Crystal record: PtAu3Cu2Al10 (Amm2)

This crystal was built from Ag2CuAl5 (Cmmm; itself made from Al by substitution) by replacing 25% of the Ag by Pt in an ordered pattern, then replacing Ag by Au.

Method
VASP relaxed the cell in r2SCAN, with PBE PAW potentials (Al, Cu, Pt, Au), a 500 eV cutoff, Gaussian smearing of 0.1 eV. A copy was also relaxed with the machine-learned potential PET-MAD-S 1.6.

Computing times, on virtual CPUs of a shared Intel Xeon server
Method | k-points | One run
r2SCAN (VASP) | 6×6×6 | not given
r2SCAN (GPAW) | 6×6×6 | 8.8 min on 8 CPUs
TM (VASP) | 6×6×6 | not given
PET-MAD-S 1.6 | n/a | under 1 s on 1 CPU
One run is the wall time to compute the 16-atom cell from scratch, at fixed geometry with those k-points, plus any analysis of its bands, orbitals and charges, which differs between methods.

The density of states is a broadened average over interpolated bands, and can be 20% or more from the value at the Fermi level itself.

Structure
data_PtAu3Cu2Al10
_symmetry_space_group_name_H-M 'Amm2'
_symmetry_Int_Tables_number 38
_cell_length_a 5.932
_cell_length_b 5.451
_cell_length_c 15.31
_cell_angle_alpha 90
_cell_angle_beta 90
_cell_angle_gamma 90
loop_
_atom_site_label
_atom_site_fract_x
_atom_site_fract_y
_atom_site_fract_z
Al1 0.2506 0.2486 0.1211
Al2 0 0 0.5003
Al3 0.5 0 0.4987
Al4 0.2479 0.2538 0.3777
Cu1 0 0 0.0023
Cu2 0.5 0 0.9977
Pt1 0 0 0.7755
Au1 0.5 0 0.7322
Au2 0 0 0.2311
Au3 0.5 0 0.267

Stability
At 0 K, PET-MAD-S 1.6 finds a vibration that is very soft or unstable.

Properties
Property | r2SCAN | PET-MAD-S 1.6
Formation energy (eV/atom) | −0.211 | −0.218
Volume per atom (Å³) | 15.47 | 15.41
Density of states within 0.4 eV of E_F (states/eV per atom) | 0.30 | n/a

It has no band gap in r2SCAN.